Relaxed structures: Ca2YAu3

One point defect at a time was put into Ca2YAu3: Ca vacancy; Y-on-Ca antisite; Au-on-Y antisite. The perfect cell has 24 atoms. Its lattice was held, and the atoms relaxed.

A neutral Ca vacancy in Ca2YAu3 (Cmmm), 24-atom cell, relaxed in r2SCAN (doubtful: the result may have an error that comes from the set-up or the analysis):
23
Lattice="-5.0706 0 7.1606 5.0706 0 7.1606 -2.5353 7.6975 3.5803" pbc="T T T"
Y 0 0.219 3.58
Au 2.539 0.33 5.229
Au 0.013 2.51 5.497
Au -2.121 5.247 5.693
Ca -2.535 2.382 7.161
Ca 2.535 2.628 7.161
Ca -0.021 5.131 7.856
Au -2.95 5.247 8.628
Au 0.02 2.144 8.749
Au -5.084 2.51 8.824
Au -5.068 7.585 8.892
Au 2.532 0.33 9.092
Y 0 0.007 10.741
Ca -2.301 2.902 10.678
Ca -5.071 5.051 10.741
Y -2.353 7.406 10.667
Ca 2.301 2.902 10.804
Y 2.353 7.406 10.815
Au -5.073 7.585 12.59
Au -0.02 2.144 12.733
Au -2.909 5.24 12.755
Ca 0.021 5.131 13.626
Au -2.161 5.24 15.888

A neutral Ca vacancy in Ca2YAu3 (Cmmm), 24-atom cell, relaxed in PBEsol (doubtful: the result may have an error that comes from the set-up or the analysis):
23
Lattice="-5.0218 0 7.0944 5.0218 0 7.0944 -2.5109 7.618 3.5472" pbc="T T T"
Y 0 0.22 3.547
Au 2.511 0.343 5.181
Au 0.017 2.492 5.46
Au -2.069 5.194 5.662
Ca -2.511 2.363 7.094
Ca 2.511 2.608 7.094
Ca -0.017 5.079 7.83
Au -2.953 5.194 8.526
Au 0.018 2.105 8.66
Au -5.039 2.492 8.729
Au -5.022 7.498 8.802
Au 2.511 0.343 9.008
Y 0 0.006 10.642
Ca -2.28 2.878 10.575
Ca -5.022 4.987 10.642
Y -2.339 7.32 10.563
Ca 2.28 2.878 10.708
Y 2.339 7.32 10.72
Au -5.022 7.498 12.481
Au -0.018 2.105 12.624
Au -2.915 5.186 12.653
Ca 0.017 5.079 13.453
Au -2.107 5.186 15.725

A neutral Y-on-Ca antisite in Ca2YAu3 (Cmmm), 24-atom cell, relaxed in r2SCAN (doubtful: the result may have an error that comes from the set-up or the analysis):
24
Lattice="-5.0706 0 7.1606 5.0706 0 7.1606 -2.5353 7.6975 3.5803" pbc="T T T"
Ca -2.517 2.571 3.571
Au -2.611 5.291 5.31
Au -0.002 2.409 5.358
Y -5.05 0.037 7.146
Ca 0.006 5.091 7.114
Y -0.021 0.037 7.175
Ca -2.535 2.63 7.161
Ca 2.535 2.597 7.161
Ca -5.077 5.091 7.207
Y -2.535 7.666 7.161
Au -5.068 7.69 8.946
Au -5.069 2.409 8.963
Au -0.003 2.501 9.014
Au -2.46 5.291 9.011
Au 2.461 5.293 8.994
Au -0.004 7.602 9.002
Y 0 0.003 10.741
Ca -2.553 2.571 10.75
Ca -5.071 5.099 10.741
Y 0 5.102 10.741
Au 0.003 2.501 12.468
Au -2.461 5.293 12.487
Au 0.004 7.602 12.48
Au -5.073 7.69 12.536

A neutral Y-on-Ca antisite in Ca2YAu3 (Cmmm), 24-atom cell, relaxed in PBEsol (doubtful: the result may have an error that comes from the set-up or the analysis):
24
Lattice="-5.0218 0 7.0944 5.0218 0 7.0944 -2.5109 7.618 3.5472" pbc="T T T"
Ca -2.492 2.545 3.536
Au -0.003 2.378 5.306
Au -2.588 5.243 5.256
Ca 0.005 5.035 7.045
Y -5 0.04 7.078
Y -0.022 0.04 7.111
Ca -2.511 2.607 7.094
Ca 2.511 2.574 7.094
Ca -5.027 5.035 7.144
Y -2.511 7.586 7.094
Au -5.019 2.378 8.883
Au -0.004 2.474 8.932
Au -2.433 5.243 8.933
Au 2.433 5.243 8.911
Au -0.006 7.518 8.923
Au -5.018 7.612 8.863
Y 0 0.004 10.642
Ca -5.022 5.044 10.642
Y 0 5.043 10.642
Ca -2.53 2.545 10.653
Au 0.004 2.474 12.351
Au -2.433 5.243 12.372
Au 0.006 7.518 12.361
Au -5.026 7.612 12.42

A neutral Au-on-Y antisite in Ca2YAu3 (Cmmm), 24-atom cell, relaxed in r2SCAN:
{"group": "C2/m", "cell": {"a": 8.774, "b": 15.395, "c": 8.774, "beta": 109.39}, "sites": [["Au", "2a", 0, 0, 0], ["Au", "4i", 0.0624, 0.5, 0.8584], ["Au", "4i", 0.1381, 0, 0.4415], ["Au", "8j", 0.1389, 0.3539, 0.3648], ["Au", "8j", 0.149, 0.189, 0.8576], ["Ca", "4g", 0, 0.33, 0], ["Ca", "4h", 0, 0.1938, 0.5], ["Ca", "8j", 0.2115, 0.1376, 0.2192], ["Y", "2d", 0, 0.5, 0.5], ["Y", "4i", 0.2042, 0, 0.7907]]}

A neutral Au-on-Y antisite in Ca2YAu3 (Cmmm), 24-atom cell, relaxed in PBEsol:
{"group": "C2/m", "cell": {"a": 8.692, "b": 15.236, "c": 8.692, "beta": 109.41}, "sites": [["Au", "2a", 0, 0, 0], ["Au", "4i", 0.0629, 0.5, 0.8582], ["Au", "4i", 0.1385, 0, 0.4414], ["Au", "8j", 0.1384, 0.3539, 0.3636], ["Au", "8j", 0.1479, 0.188, 0.8585], ["Ca", "4g", 0, 0.3298, 0], ["Ca", "4h", 0, 0.1925, 0.5], ["Ca", "8j", 0.214, 0.1391, 0.2218], ["Y", "2d", 0, 0.5, 0.5], ["Y", "4i", 0.2052, 0, 0.7907]]}
